Crystal record: Cu12Sn2SiGe (Fmm2)

Cu12Sn2SiGe was derived from Cu6SnGe (Pmm2; itself made from Cu3Sn by substitution) by replacing 50% of the Ge by Si in an ordered pattern.

Structure relaxed by PBE in the program VASP. Relaxed separately: the machine-learned potential PET-MAD-S 1.6.

Computing times, on virtual CPUs of a shared server
Method | k-points | One run
PBE (VASP) | 6×6×6 | not given
rSCAN (GPAW) | 6×6×6 | 9.1 min on 8 CPUs
PET-MAD-S 1.6 | n/a | under 1 s on 1 CPU
One run is the wall time to compute the 16-atom cell from scratch, at fixed geometry with those k-points, plus any analysis of its bands, orbitals and charges, which differs between methods.

The density of states is a broadened average over interpolated bands, and can be 20% or more from the value at the Fermi level itself.

The crystal is orthorhombic (Fmm2). Its primitive cell in extended XYZ format, in Å:
16
Lattice="-4.6391 -4.2438 0 -4.6391 4.2438 0 0 4.2438 -5.5282" pbc="T T T"
Cu -3.228 2.122 -5.503
Cu -3.228 2.122 -0.025
Cu -3.855 0.026 -1.479
Cu -3.855 4.218 -1.479
Cu -5.389 -2.122 -1.473
Cu -5.345 2.122 -1.493
Cu -3.855 0.026 -4.049
Cu -3.855 4.218 -4.049
Cu -5.389 6.366 -4.055
Cu -5.345 2.122 -4.035
Cu -6.214 4.287 -2.764
Cu -6.214 -0.043 -2.764
Si -3.096 2.122 -2.764
Ge -7.719 2.122 -2.764
Sn -6.139 0 0
Sn -1.5 0 0

Property | Method and value
Formation energy (eV/atom) | PBE gives 0.000, PET-MAD-S 1.6 gives 0.014
Volume per atom (Å³) | PBE gives 13.60, PET-MAD-S 1.6 gives 13.03
Bulk modulus (GPa) | PET-MAD-S 1.6 gives 120
Density of states within 0.4 eV of E_F (states/eV per atom) | PBE gives 0.26

It has no band gap in PBE.

At 0 K, PET-MAD-S 1.6 finds no imaginary vibration at the zone centre.